Relaxed structures: Hf4S3Te3Se2

Biaxial strain was applied to a sheet of Hf4S3Te3Se2 in its plane. Positive strain is tensile. Only the atoms relaxed in the strained cells.

A sheet of Hf4S3Te3Se2, relaxed in PBE (GPAW):
12
Lattice="3.7823 0 0 0 13.0992 0 0 0 16.4271" pbc="T T F"
Te 1.891 1.155 6.282
Te 1.891 7.59 6.422
Se 0 10.901 6.59
S 0 4.372 6.959
Hf 1.891 9.9 8.211
Hf 0 13.085 8.18
Hf 1.891 3.243 8.272
Hf 0 6.518 8.317
S 1.891 12.071 9.54
S 0 2.087 9.592
Se 0 8.803 9.768
Te 1.891 5.42 10.208

A sheet of Hf4S3Te3Se2, -2% biaxial strain in its plane, relaxed in PBE (GPAW):
12
Lattice="3.7064 0 0 0 12.8373 0 0 0 16.4271" pbc="T T F"
Te 1.853 1.158 6.24
Te 1.853 7.416 6.385
Se 0 10.679 6.542
S 0 4.293 6.938
Hf 1.853 9.697 8.198
Hf 0 12.823 8.158
Hf 1.853 3.177 8.282
Hf 0 6.393 8.338
S 0 2.033 9.628
S 1.853 11.829 9.561
Se 0 8.64 9.802
Te 1.853 5.304 10.269

A sheet of Hf4S3Te3Se2, -1% biaxial strain in its plane, relaxed in PBE (GPAW):
12
Lattice="3.7442 0 0 0 12.9683 0 0 0 16.4271" pbc="T T F"
Te 1.872 1.154 6.261
Te 1.872 7.504 6.403
Se 0 10.79 6.567
S 0 4.332 6.946
Hf 1.872 9.799 8.205
Hf 0 12.954 8.17
Hf 1.872 3.21 8.276
Hf 0 6.455 8.326
S 0 2.061 9.61
S 1.872 11.95 9.552
Se 0 8.721 9.786
Te 1.872 5.362 10.237

A sheet of Hf4S3Te3Se2, +1% biaxial strain in its plane, relaxed in PBE (GPAW):
12
Lattice="3.8198 0 0 0 13.2303 0 0 0 16.4271" pbc="T T F"
Te 1.91 1.158 6.298
Te 1.91 7.674 6.437
Se 0 11.013 6.612
S 0 4.415 6.972
Hf 1.91 10.004 8.219
Hf 0 13.215 8.187
Hf 1.91 3.274 8.267
Hf 0 6.58 8.309
S 1.91 12.193 9.531
S 0 2.111 9.571
Se 0 8.886 9.751
Te 1.91 5.476 10.188

A sheet of Hf4S3Te3Se2, +2% biaxial strain in its plane, relaxed in PBE (GPAW):
12
Lattice="3.8577 0 0 0 13.3613 0 0 0 16.4271" pbc="T T F"
Te 1.929 1.165 6.319
Te 1.929 7.753 6.46
Se 0 11.122 6.63
S 0 4.456 6.989
Hf 1.929 10.102 8.222
Hf 0 13.346 8.186
Hf 1.929 3.307 8.269
Hf 0 6.645 8.306
S 1.929 12.315 9.508
S 0 2.131 9.555
Se 0 8.972 9.735
Te 1.929 5.533 10.162
